Relaxed structures from a DFT study of Mg on W's site in WO3 (P21/c)

They can include metastable forms and reference structures, such as a clean host or a free molecule. Learned potentials proposed many of the starting structures, and made any amorphous part.

A periodic cell (MgO48W15, charge -4), relaxed in r2SCAN:
64
Lattice="0 -10.3897 0 10.5708 0 0.0118 5.0934 -5.1948 7.7434" pbc="T T T"
O 3.972 -6.841 0.02
O 9.253 -6.85 0.015
O 3.978 -1.668 0.012
O 9.278 -1.671 0.017
O 2.439 -10.721 1.625
O 10.188 -10.23 1.649
O 7.645 -10.608 1.693
O 5.009 -10.151 1.696
W 6.544 -9.183 1.667
Mg 1.27 -9.121 1.717
O 2.398 -5.417 1.656
O 7.707 -5.363 1.696
O 5.027 -4.979 1.711
O 10.307 -4.96 1.69
W 1.277 -3.981 1.666
W 6.546 -3.895 1.786
O 5.432 -2.353 2.15
W 3.796 -11.709 2.195
W 9.323 -11.677 2.205
O 2.877 -7.983 2.187
O 8.067 -8.022 2.195
O 5.52 -7.559 2.2
O 10.709 -7.498 2.173
W 3.948 -6.594 2.21
W 9.21 -6.577 2.209
O 2.807 -2.891 2.248
O 8.082 -2.752 2.175
O 10.796 -2.411 2.224
O 6.512 -9.445 3.844
O 3.818 -11.29 3.931
O 9.232 -11.308 3.949
O 11.804 -9.462 3.934
O 3.864 -6.155 3.934
O 9.153 -6.167 3.939
O 11.794 -4.28 3.858
O 6.523 -4.178 3.857
O 4.827 -13.195 5.462
O 12.832 -12.766 5.539
O 7.603 -12.708 5.485
W 6.46 -9.009 5.549
O 4.893 -8.055 5.543
O 7.562 -7.581 5.539
O 10.183 -13.244 5.564
W 11.733 -9.015 5.611
O 10.161 -8.043 5.563
O 12.854 -7.57 5.582
W 11.746 -3.82 5.558
W 6.436 -14.128 5.695
W 9.12 -11.618 6.05
O 5.36 -5.449 6.014
O 8.004 -5.013 6.026
W 14.43 -11.614 6.05
O 5.386 -10.617 6.069
O 10.656 -10.631 6.106
O 7.984 -10.17 6.072
O 13.264 -10.197 6.109
W 9.142 -6.411 6.053
W 14.416 -6.421 6.056
O 10.679 -5.43 6.076
O 13.265 -4.983 6.083
O 6.402 -13.938 7.481
O 11.689 -13.956 7.685
O 11.681 -8.764 7.746
O 6.416 -8.75 7.687

A periodic cell (MgO48W15, charge -2), relaxed in r2SCAN:
64
Lattice="0 -10.3897 0 10.5708 0 0.0118 5.0934 -5.1948 7.7434" pbc="T T T"
O 9.311 -1.475 0.025
O 3.81 -6.884 0.117
O 2.58 -10.604 1.572
O 5.238 -10.23 1.607
O 7.723 -5.261 1.588
O 5.001 -4.987 1.641
O 10.305 -4.827 1.619
W 1.308 -3.891 1.632
W 6.633 -9.071 1.655
O 2.373 -5.397 1.735
O 8.009 -10.407 1.763
Mg 1.31 -9.072 1.896
W 6.451 -3.999 2.029
O 5.545 -2.363 1.987
W 3.884 -11.676 2.083
O 5.485 -7.584 2.082
O 10.745 -7.373 2.098
W 9.264 -6.446 2.15
O 8.14 -2.72 2.079
O 10.854 -2.232 2.07
O 8.066 -7.851 2.182
W 3.867 -6.616 2.207
O 2.855 -2.833 2.169
W 9.243 -11.743 2.333
O 2.854 -8.017 2.398
O 10.359 -9.934 2.809
O 3.957 -11.352 3.823
O 11.489 -9.904 3.839
O 6.514 -9.419 3.791
O 6.51 -4.192 3.799
O 11.682 -4.16 3.796
O 3.949 -6.134 3.907
O 9.172 -6.038 3.881
O 9.103 -11.709 4.081
O 10.139 -8.049 5.399
O 4.817 -13.256 5.497
O 12.836 -12.79 5.465
W 6.483 -9.023 5.506
O 7.568 -7.586 5.456
O 12.861 -7.631 5.475
W 11.745 -3.829 5.524
O 4.891 -8.081 5.582
O 7.5 -12.825 5.664
O 10.157 -13.308 5.754
O 13.206 -10.233 5.827
W 11.658 -9.003 5.787
W 6.355 -14.199 5.928
O 5.375 -5.509 5.927
O 13.243 -5.029 5.948
W 14.41 -11.607 5.962
O 5.358 -10.619 5.999
O 7.942 -10.24 6.009
W 14.394 -6.471 6.024
W 9.135 -6.408 5.973
O 10.679 -5.451 6.035
O 7.958 -5.024 6.041
W 9.088 -11.692 6.142
O 10.565 -10.688 6.2
O 11.654 -8.788 7.545
O 6.505 -8.762 7.643
O 6.21 -14.059 7.66
O 11.858 -13.977 7.669
O 14.298 -11.94 7.684
O 9.087 -6.89 7.665

A periodic cell (MgO48W15), relaxed in r2SCAN:
64
Lattice="0 -10.3897 0 10.5708 0 0.0118 5.0934 -5.1948 7.7434" pbc="T T T"
O 1.046 -9.198 0.038
O 9.246 -1.648 0.043
O 4.039 -6.751 0.061
O 9.543 -6.8 0.1
O 4.262 -1.581 0.082
O 10.236 -9.517 0.359
O 10.338 -10.178 1.64
O 7.759 -5.476 1.565
O 7.649 -10.596 1.686
W 6.546 -8.95 1.717
O 2.463 -5.245 1.71
W 6.659 -4.088 1.683
W 1.215 -3.769 1.688
O 4.967 -10.137 1.799
O 5.093 -4.962 1.766
O 10.348 -4.918 1.847
O 2.78 -2.504 1.958
Mg 11.89 -8.999 2.059
O 2.944 -7.996 2.092
O 8.15 -8.017 2.076
W 4.235 -11.806 2.245
W 9.066 -11.694 2.173
O 5.511 -7.512 2.18
W 3.808 -6.478 2.191
O 8.14 -2.86 2.198
O 10.74 -2.317 2.184
W 9.353 -6.547 2.264
O 10.813 -7.469 2.44
O 5.643 -2.438 2.408
O 6.615 -9.324 3.825
O 11.966 -4.032 3.828
O 3.89 -11.428 3.935
O 9.111 -11.33 3.896
O 11.972 -9.645 3.905
O 3.774 -6.175 3.921
O 6.705 -4.322 3.873
O 9.037 -6.177 3.961
O 10.238 -13.149 5.514
W 6.45 -8.967 5.548
O 4.921 -8.025 5.51
O 5.005 -13.277 5.587
W 11.881 -9.35 5.62
O 10.299 -8.032 5.566
O 12.87 -7.646 5.611
W 6.553 -4.178 5.621
W 11.748 -3.751 5.551
O 7.644 -7.58 5.706
O 7.582 -12.855 5.76
O 12.946 -12.769 5.75
O 5.367 -5.553 5.853
O 10.703 -5.377 5.908
O 5.447 -10.614 5.957
O 10.641 -10.631 6.027
W 4.066 -11.805 6.09
W 8.962 -11.685 6.081
O 7.981 -10.175 6.092
W 9.332 -6.595 6.064
W 14.237 -6.5 6.056
O 13.258 -4.99 6.096
O 13.362 -10.244 6.152
O 8.053 -5.037 6.165
O 11.602 -13.967 7.717
O 6.296 -8.767 7.689
O 11.706 -8.776 7.74

A periodic cell (MgO48W15, atomic moments summing to 1.7 μB), relaxed in r2SCAN:
64
Lattice="0 -10.3897 0 10.5708 0 0.0118 5.0934 -5.1948 7.7434" pbc="T T T"
O 3.982 -1.65 0.046
O 9.18 -1.644 0.039
O 1.002 -8.789 0.095
O 3.802 -6.926 0.058
O 9.295 -6.82 0.084
O 10.56 -9.361 0.544
O 4.959 -5.01 1.469
W 6.417 -3.988 1.607
O 2.558 -10.583 1.709
O 8.067 -10.431 1.724
O 5.254 -10.281 1.714
W 6.61 -9.071 1.695
O 2.38 -5.39 1.742
O 7.676 -5.333 1.652
O 10.306 -4.901 1.73
W 1.298 -3.91 1.674
O 10.781 -2.192 2.024
O 5.493 -7.582 2.079
W 3.861 -11.676 2.214
W 3.902 -6.569 2.218
O 2.789 -2.813 2.228
O 5.476 -2.456 2.167
W 9.089 -11.899 2.263
Mg 11.974 -9.086 2.298
O 8.047 -7.891 2.252
O 10.678 -7.546 2.325
W 9.252 -6.484 2.268
O 2.893 -7.967 2.409
O 8.047 -2.897 2.352
O 6.401 -4.382 3.733
O 6.537 -9.423 3.824
O 11.718 -4.158 3.829
O 4.009 -6.089 3.91
O 3.91 -11.371 3.954
O 9.218 -11.437 3.964
O 11.626 -9.726 4.039
O 9.114 -6.047 3.978
O 12.895 -7.667 5.444
W 6.448 -3.914 5.401
O 7.571 -12.899 5.49
W 6.474 -9.03 5.537
O 4.934 -13.278 5.628
O 12.909 -12.822 5.559
W 11.712 -9.032 5.645
O 4.906 -8.054 5.569
O 10.187 -7.994 5.571
O 7.593 -7.611 5.552
W 11.754 -3.819 5.551
O 10.208 -13.218 5.656
O 7.915 -10.274 6.024
O 13.209 -5.084 5.984
W 9.114 -11.658 6.119
W 14.426 -11.619 6.111
O 5.356 -10.612 6.065
O 13.229 -10.252 6.137
W 14.404 -6.475 6.062
W 9.124 -6.417 6.092
O 5.338 -5.447 6.073
O 10.606 -5.379 6.099
O 7.866 -5.03 6.141
O 10.563 -10.605 6.273
O 11.806 -13.996 7.707
O 6.463 -8.791 7.689
O 11.734 -8.661 7.664

A periodic cell (MgO48W15, charge +2), relaxed in r2SCAN:
64
Lattice="0 -10.3897 0 10.5708 0 0.0118 5.0934 -5.1948 7.7434" pbc="T T T"
O 3.934 -6.834 0.046
O 9.206 -1.637 0.037
O 9.588 -6.849 0.104
O 4.279 -1.569 0.078
O 1.049 -9.09 0.187
O 10.454 -9.682 0.409
O 7.771 -5.463 1.493
O 5.076 -4.978 1.602
W 6.633 -4.107 1.627
O 7.7 -10.582 1.668
O 10.433 -10.142 1.665
W 6.527 -8.944 1.7
O 2.459 -5.223 1.702
W 1.226 -3.773 1.665
O 5 -10.153 1.807
O 10.35 -4.897 1.845
O 2.76 -2.469 1.943
O 8.149 -8.003 2.064
O 10.722 -2.242 2.114
W 8.994 -11.778 2.201
O 2.994 -7.985 2.182
O 5.521 -7.487 2.155
W 3.829 -6.451 2.196
W 4.24 -11.821 2.254
Mg 11.972 -8.94 2.311
W 9.324 -6.539 2.266
O 8.107 -2.918 2.305
O 5.619 -2.498 2.421
O 10.791 -7.473 2.452
O 6.616 -9.319 3.809
O 6.65 -4.496 3.773
O 11.948 -3.99 3.803
O 3.897 -11.433 3.937
O 9.11 -11.305 3.886
O 3.824 -6.089 3.91
O 11.927 -9.774 4
O 9.01 -6.161 3.955
O 10.285 -13.068 5.503
W 6.451 -8.966 5.525
O 4.966 -7.95 5.484
O 12.92 -7.702 5.545
W 6.545 -4.165 5.472
W 11.747 -3.746 5.53
O 5.078 -13.252 5.582
O 7.617 -12.919 5.609
O 10.349 -7.985 5.568
O 13.003 -12.807 5.748
W 11.86 -9.369 5.693
O 7.69 -7.617 5.703
O 5.31 -5.462 5.924
O 10.629 -5.305 5.877
O 5.399 -10.565 5.955
W 14.222 -6.515 6.041
W 4.06 -11.8 6.103
W 8.949 -11.7 6.082
O 10.574 -10.583 6.147
O 7.916 -10.228 6.088
W 9.32 -6.592 6.069
O 13.195 -5.028 6.081
O 13.329 -10.294 6.225
O 7.953 -5.063 6.194
O 11.594 -13.962 7.706
O 6.298 -8.759 7.673
O 11.754 -8.685 7.724

A periodic cell (MgO48W15, charge -3, atomic moments summing to 0.8 μB), relaxed in r2SCAN:
64
Lattice="0 -10.3897 0 10.5708 0 0.0118 5.0934 -5.1948 7.7434" pbc="T T T"
O 3.984 -6.821 0.021
O 2.429 -10.713 1.649
O 7.638 -10.625 1.693
O 5.005 -10.163 1.7
O 10.182 -10.238 1.665
W 6.543 -9.196 1.659
O 2.398 -5.423 1.661
O 7.685 -5.356 1.705
O 5.03 -4.961 1.694
O 10.293 -4.965 1.681
W 1.27 -3.999 1.653
W 6.542 -3.87 1.688
Mg 1.257 -9.12 1.852
O 5.443 -2.368 2.12
W 3.782 -11.712 2.18
W 9.319 -11.69 2.202
O 2.885 -7.978 2.205
O 8.065 -8.026 2.174
O 5.526 -7.558 2.183
O 10.7 -7.493 2.181
W 3.961 -6.597 2.211
W 9.2 -6.582 2.198
O 2.809 -2.893 2.218
O 8.067 -2.782 2.16
O 10.786 -2.418 2.208
O 6.507 -9.441 3.835
O 11.788 -4.269 3.849
O 6.47 -4.202 3.828
O 3.834 -11.344 3.928
O 11.791 -9.487 3.915
O 9.135 -6.172 3.93
O 3.897 -6.15 3.937
O 9.21 -11.35 3.953
O 4.862 -13.241 5.487
O 12.841 -12.772 5.536
O 7.587 -12.742 5.541
W 6.455 -9.015 5.541
O 4.89 -8.055 5.545
O 10.153 -8.032 5.541
O 7.555 -7.586 5.537
O 12.855 -7.566 5.542
O 10.181 -13.241 5.567
W 11.73 -8.995 5.576
W 11.745 -3.821 5.551
W 6.438 -14.111 5.894
W 14.411 -11.599 6.035
O 5.384 -10.635 6.045
W 9.129 -6.413 6.024
W 14.422 -6.421 6.049
O 7.968 -4.997 5.969
W 9.147 -11.606 6.05
O 10.673 -10.622 6.098
O 7.986 -10.184 6.051
O 13.276 -10.182 6.079
O 5.366 -5.431 6.06
O 10.654 -5.427 6.053
O 13.256 -4.997 6.065
O 6.406 -13.898 7.624
O 11.683 -13.981 7.675
O 14.335 -12.033 7.743
O 6.411 -8.775 7.674
O 11.687 -8.745 7.668
O 9.046 -6.825 7.733
O 14.352 -6.865 7.75

A periodic cell (MgO48W15, charge -1, atomic moments summing to 0.9 μB), relaxed in r2SCAN:
64
Lattice="0 -10.3897 0 10.5708 0 0.0118 5.0934 -5.1948 7.7434" pbc="T T T"
O 3.955 -6.873 0.016
O 9.257 -1.655 0.018
O 4.06 -1.641 0.014
O 9.327 -6.767 0.077
O 10.322 -9.417 0.499
O 4.975 -4.947 1.522
O 2.569 -10.613 1.641
O 10.376 -10.195 1.605
O 7.674 -5.294 1.622
W 6.457 -3.924 1.586
O 7.798 -10.542 1.657
O 5.142 -10.179 1.738
W 6.614 -9.127 1.654
O 2.405 -5.41 1.663
O 10.31 -4.904 1.74
W 1.322 -3.958 1.651
Mg 1.371 -9.088 2.064
O 5.545 -7.522 2.136
O 10.781 -2.331 2.142
W 9.185 -11.826 2.205
W 3.86 -11.683 2.206
O 2.901 -7.951 2.241
O 8.092 -7.936 2.17
W 3.974 -6.577 2.202
W 9.253 -6.498 2.247
O 2.822 -2.84 2.177
O 8.074 -2.81 2.247
O 5.503 -2.384 2.159
O 10.724 -7.462 2.34
O 6.464 -4.314 3.743
O 6.577 -9.384 3.817
O 11.831 -4.2 3.829
O 9.206 -11.331 3.902
O 3.976 -6.1 3.911
O 3.873 -11.376 3.957
O 11.794 -9.604 3.973
O 9.046 -6.052 3.959
W 6.486 -3.883 5.417
O 10.251 -13.171 5.527
O 7.63 -12.869 5.521
W 6.475 -9.003 5.528
O 4.932 -8.023 5.526
O 10.215 -7.96 5.495
O 12.93 -7.6 5.468
W 11.769 -3.798 5.537
O 12.945 -12.805 5.583
W 11.747 -8.972 5.587
O 7.609 -7.581 5.584
O 5.004 -13.261 5.702
O 5.394 -10.599 6.017
O 7.96 -10.235 6.034
O 10.637 -5.36 6.031
O 13.259 -5.039 6.04
W 9.155 -11.605 6.071
W 14.435 -11.583 6.102
O 13.273 -10.2 6.143
W 9.137 -6.392 6.067
W 14.437 -6.419 6.053
O 5.41 -5.431 6.053
O 10.627 -10.566 6.159
O 7.914 -4.983 6.202
O 11.708 -8.625 7.636
O 11.722 -13.961 7.669
O 6.428 -8.78 7.668

A periodic cell (MgO48W15, charge +1, atomic moments summing to 0.9 μB), relaxed in r2SCAN:
64
Lattice="0 -10.3897 0 10.5708 0 0.0118 5.0934 -5.1948 7.7434" pbc="T T T"
O 3.932 -6.799 0.044
O 9.207 -1.619 0.035
O 9.576 -6.848 0.099
O 4.269 -1.564 0.08
O 1.025 -9.154 0.158
O 10.382 -9.664 0.398
O 7.754 -5.481 1.497
O 5.071 -4.974 1.635
W 6.638 -4.114 1.644
O 7.671 -10.6 1.69
O 10.356 -10.094 1.692
W 6.528 -8.937 1.71
O 2.436 -5.249 1.722
W 1.2 -3.755 1.68
O 4.992 -10.139 1.812
O 10.326 -4.886 1.84
O 2.781 -2.5 1.958
O 2.989 -8.012 2.131
O 8.161 -8.015 2.071
O 5.522 -7.481 2.139
O 10.736 -2.248 2.114
W 4.243 -11.816 2.242
W 9.014 -11.753 2.19
W 3.799 -6.46 2.18
Mg 11.954 -8.969 2.251
W 9.343 -6.545 2.255
O 8.135 -2.908 2.261
O 10.824 -7.442 2.43
O 5.639 -2.47 2.405
O 6.609 -9.295 3.818
O 6.688 -4.454 3.788
O 11.936 -3.987 3.812
O 3.91 -11.436 3.934
O 9.107 -11.324 3.894
O 9.029 -6.177 3.95
O 3.808 -6.135 3.906
O 11.96 -9.75 3.995
O 10.246 -13.119 5.526
W 6.455 -8.95 5.54
O 4.934 -7.994 5.514
W 6.555 -4.189 5.508
W 11.746 -3.733 5.542
O 5.04 -13.286 5.593
O 7.565 -12.867 5.649
O 10.308 -8.024 5.581
O 12.879 -7.662 5.573
O 12.965 -12.768 5.743
W 11.875 -9.387 5.699
O 7.652 -7.573 5.708
O 5.357 -5.51 5.89
O 10.685 -5.354 5.886
O 5.442 -10.604 5.956
W 14.212 -6.512 6.035
W 4.082 -11.808 6.093
W 8.931 -11.697 6.071
O 10.621 -10.629 6.128
O 7.968 -10.179 6.077
W 9.34 -6.591 6.06
O 13.248 -4.992 6.068
O 13.368 -10.254 6.226
O 8.015 -5.013 6.174
O 11.612 -13.967 7.712
O 6.304 -8.765 7.684
O 11.745 -8.703 7.734

A periodic cell (MgO48W15, charge -1, atomic moments summing to 0.8 μB), relaxed in r2SCAN:
64
Lattice="0 -10.3897 0 10.5708 0 0.0118 5.0934 -5.1948 7.7434" pbc="T T T"
O 1.081 -8.945 0.006
O 9.201 -1.652 0.043
O 3.861 -6.905 0.064
O 9.267 -6.783 0.089
O 3.993 -1.654 0.058
O 10.573 -9.559 0.553
O 4.944 -5.008 1.52
W 6.412 -3.998 1.632
O 2.574 -10.611 1.734
O 8.029 -10.449 1.713
O 5.252 -10.268 1.728
W 6.621 -9.063 1.706
O 2.362 -5.404 1.725
O 7.665 -5.339 1.701
O 10.294 -4.865 1.744
W 1.308 -3.902 1.681
O 10.805 -2.191 2.045
Mg 11.895 -9.088 2.06
O 5.486 -7.584 2.121
W 9.108 -11.883 2.238
W 3.885 -11.68 2.227
W 3.875 -6.597 2.219
O 2.81 -2.833 2.236
O 5.505 -2.445 2.184
O 8.063 -7.905 2.256
O 10.709 -7.464 2.305
W 9.266 -6.472 2.275
O 8.079 -2.89 2.331
O 2.862 -7.993 2.365
O 6.552 -9.432 3.839
O 6.414 -4.308 3.814
O 11.735 -4.167 3.842
O 9.209 -11.423 3.948
O 11.637 -9.61 3.943
O 3.944 -6.112 3.914
O 3.914 -11.364 3.966
O 9.126 -6.056 3.994
W 6.469 -9.02 5.548
O 12.88 -7.645 5.464
W 6.41 -3.875 5.511
O 4.874 -13.256 5.605
O 10.187 -13.232 5.637
O 7.547 -12.86 5.571
O 12.876 -12.802 5.572
W 11.71 -9.032 5.59
O 4.892 -8.072 5.564
O 10.175 -8.004 5.575
O 7.582 -7.6 5.565
W 11.748 -3.818 5.565
O 7.932 -10.256 6.045
O 5.35 -5.499 6.002
O 13.224 -5.059 6.011
W 9.113 -11.653 6.114
W 14.426 -11.615 6.115
O 5.364 -10.613 6.083
O 13.223 -10.238 6.091
W 14.399 -6.465 6.065
W 9.128 -6.407 6.104
O 10.632 -5.389 6.113
O 7.906 -5.026 6.133
O 10.585 -10.617 6.201
O 11.785 -13.972 7.718
O 6.46 -8.779 7.694
O 11.714 -8.708 7.678

A periodic cell (MgO48W15, charge -3, atomic moments summing to 0.8 μB), relaxed in r2SCAN:
64
Lattice="0 -10.3897 0 10.5708 0 0.0118 5.0934 -5.1948 7.7434" pbc="T T T"
O 3.958 -6.837 0.038
O 9.255 -1.679 0.032
O 3.961 -1.648 0.049
O 9.195 -6.792 0.07
O 2.448 -10.705 1.699
O 7.631 -10.61 1.721
O 10.168 -10.237 1.678
W 6.531 -9.186 1.698
O 2.385 -5.411 1.678
O 7.676 -5.348 1.71
O 5.026 -4.959 1.696
O 10.282 -4.954 1.736
W 1.258 -3.987 1.692
W 6.537 -3.874 1.695
O 5 -10.156 1.755
Mg 1.25 -9.134 1.855
W 3.794 -11.722 2.24
W 9.306 -11.681 2.228
O 2.861 -7.964 2.244
O 8.042 -8.01 2.232
O 5.505 -7.549 2.216
O 10.675 -7.494 2.196
W 3.941 -6.585 2.235
W 9.18 -6.565 2.249
O 8.048 -2.769 2.189
O 5.434 -2.364 2.156
O 10.774 -2.411 2.25
O 2.795 -2.889 2.264
O 11.749 -9.48 3.934
O 6.505 -9.434 3.879
O 11.788 -4.271 3.889
O 6.482 -4.213 3.865
O 3.852 -11.373 3.996
O 9.208 -11.323 3.974
O 3.882 -6.125 3.955
O 9.106 -6.144 3.983
O 7.592 -12.745 5.496
O 12.84 -7.568 5.542
O 10.188 -13.23 5.596
O 12.855 -12.78 5.581
W 6.455 -9.013 5.585
W 11.714 -8.988 5.595
O 4.875 -8.055 5.565
O 10.13 -8.024 5.581
O 7.536 -7.562 5.587
W 6.472 -3.787 5.587
W 11.754 -3.827 5.592
O 4.899 -13.225 5.683
W 9.135 -11.617 6.072
W 14.397 -11.584 6.102
O 5.361 -10.61 6.109
O 10.644 -10.611 6.132
O 7.962 -10.184 6.083
O 13.248 -10.174 6.104
W 9.124 -6.417 6.091
W 14.425 -6.432 6.074
O 5.356 -5.442 6.053
O 10.635 -5.418 6.099
O 7.957 -4.978 6.117
O 13.238 -5.007 6.101
O 6.472 -13.979 7.607
O 11.672 -13.97 7.715
O 6.392 -8.756 7.714
O 11.679 -8.719 7.692

A periodic cell (MgO120W39, charge -4), relaxed in r2SCAN:
160
Lattice="5.0934 -10.3897 7.7434 -10.3788 -5.1948 -7.7494 5.4774 -10.3897 -7.7316" pbc="T T T"
Mg -3.627 -14.286 -13.686
O -1.057 -16.568 -11.531
O -3.691 -14.621 -11.482
O -6.35 -11.344 -11.531
O 0.003 -18.409 -9.906
O -2.604 -17.977 -9.92
W 1.528 -14.184 -9.927
O -0.007 -13.203 -9.894
W -3.751 -14.182 -9.808
O -5.303 -13.193 -9.845
O -2.602 -12.759 -9.844
W -1.07 -21.982 -9.409
O -2.234 -20.569 -9.401
W -1.066 -16.783 -9.404
O 0.474 -15.81 -9.434
W -6.356 -11.596 -9.398
W -1.077 -11.584 -9.396
O -4.825 -10.6 -9.413
O -7.517 -10.18 -9.41
O -2.21 -10.168 -9.43
O -4.83 -15.808 -9.328
O -2.203 -15.38 -9.335
O 1.514 -19.161 -7.774
O 1.502 -13.967 -7.796
O -3.779 -8.755 -7.807
O -1.117 -22.402 -7.703
O -1.09 -17.228 -7.699
O -6.436 -11.995 -7.685
O -1.133 -11.962 -7.68
O 4.158 -12.008 -7.697
O -6.407 -6.83 -7.712
O -3.783 -13.968 -7.63
W 1.441 -19.572 -6.062
W 1.52 -14.242 -6.052
O -5.373 -10.171 -6.077
W 1.454 -9.173 -6.066
W -3.915 -9.067 -6.071
O 2.598 -20.978 -6.022
O -0.1 -20.539 -6.046
O -2.673 -15.803 -6.005
O 2.578 -15.782 -6.027
O -0.076 -15.377 -6.007
O 5.186 -15.369 -6.037
O 2.541 -10.619 -6.016
O -2.679 -10.533 -5.995
O 5.105 -10.186 -6.016
O -0.091 -10.125 -6.048
O -7.956 -5.502 -6.043
O -5.342 -5.001 -6.03
W -3.85 -14.42 -5.866
O -2.301 -18.353 -5.58
O 2.943 -13.181 -5.601
O 0.324 -12.753 -5.6
O -2.295 -7.948 -5.559
O -4.898 -7.581 -5.607
O 0.379 -7.551 -5.559
O 3.07 -23.58 -5.506
O 0.355 -23.081 -5.506
W -1.133 -22.179 -5.502
O 2.974 -18.386 -5.536
O 0.396 -17.98 -5.547
W -1.093 -16.9 -5.539
W 4.082 -16.941 -5.524
O -2.32 -13.137 -5.498
O 5.653 -12.795 -5.529
O -4.958 -12.744 -5.51
W -6.459 -11.758 -5.524
W -1.234 -11.708 -5.522
W 4.235 -11.619 -5.532
O -7.567 -8.087 -5.524
O 2.966 -7.992 -5.547
W -6.62 -6.508 -5.547
W -1.142 -6.543 -5.524
O 1.405 -19.814 -3.899
O -3.88 -14.576 -3.922
O 1.394 -14.587 -3.901
O 6.678 -14.63 -3.886
O -3.887 -9.401 -3.908
O 1.394 -9.393 -3.898
O -3.892 -4.202 -3.908
O 4.096 -21.74 -3.79
O -1.176 -16.585 -3.809
O 4.058 -16.556 -3.803
O 4.08 -11.366 -3.776
O -6.552 -11.28 -3.825
O -1.169 -11.301 -3.802
O -1.202 -6.158 -3.801
O -5.522 -13.154 -2.276
O -2.765 -12.714 -2.265
W 1.34 -19.384 -2.191
W 6.632 -19.391 -2.183
O -0.192 -18.413 -2.188
O -2.797 -17.977 -2.18
O 2.488 -17.971 -2.181
O 7.759 -17.964 -2.168
W 1.337 -14.189 -2.19
W 6.633 -14.192 -2.182
O -0.193 -13.199 -2.16
O 5.092 -13.207 -2.159
O 2.482 -12.788 -2.166
W -3.943 -8.995 -2.201
W 1.343 -8.996 -2.186
O -0.197 -8.008 -2.163
O -2.797 -7.58 -2.183
O 2.483 -7.581 -2.168
W 1.352 -3.801 -2.192
O -0.201 -2.829 -2.184
O -2.807 -2.396 -2.184
O 5.087 -18.401 -2.149
W -3.952 -14.085 -2
O -5.027 -15.814 -1.758
O 5.566 -20.989 -1.667
O 8.156 -20.576 -1.69
W -1.259 -16.776 -1.674
W 4.024 -16.789 -1.656
O 0.296 -15.814 -1.681
O 5.556 -15.802 -1.669
O -2.374 -15.383 -1.747
O 2.88 -15.38 -1.686
W -1.263 -11.581 -1.673
W 4.026 -11.595 -1.654
O -5.013 -10.596 -1.683
O 0.286 -10.593 -1.663
O -2.4 -10.161 -1.678
O 2.872 -10.185 -1.684
W -1.264 -6.396 -1.666
O 0.271 -5.411 -1.673
O -2.409 -4.988 -1.695
O -3.97 -13.949 -0.237
O 6.617 -19.153 -0.04
O 1.305 -13.977 -0.048
O 6.583 -13.93 -0.046
O -1.332 -11.993 0.037
O 1.329 -8.736 -0.046
O -1.34 -6.806 0.043
O 1.295 -3.554 -0.04
O 3.962 -17.183 0.056
O 3.922 -12.029 0.053
O 2.429 -15.75 1.71
O 7.687 -15.759 1.661
O 5.034 -15.34 1.726
W 1.238 -14.365 1.673
W 6.596 -14.334 1.672
O 2.385 -10.566 1.705
O 4.97 -10.187 1.724
O -0.277 -10.134 1.665
W 1.233 -9.156 1.667
O 2.365 -5.409 1.662
W 1.248 -3.978 1.672
O 2.779 -13.19 2.191
O 5.45 -12.754 2.201
O 0.232 -12.735 2.157
W -1.365 -11.803 2.226
W 3.919 -11.774 2.213
O 2.765 -7.967 2.221
O 0.153 -7.552 2.167
O 6.519 -14.601 3.844
O 1.192 -9.395 3.834
O 3.832 -11.379 3.926
W 3.848 -11.592 6.066
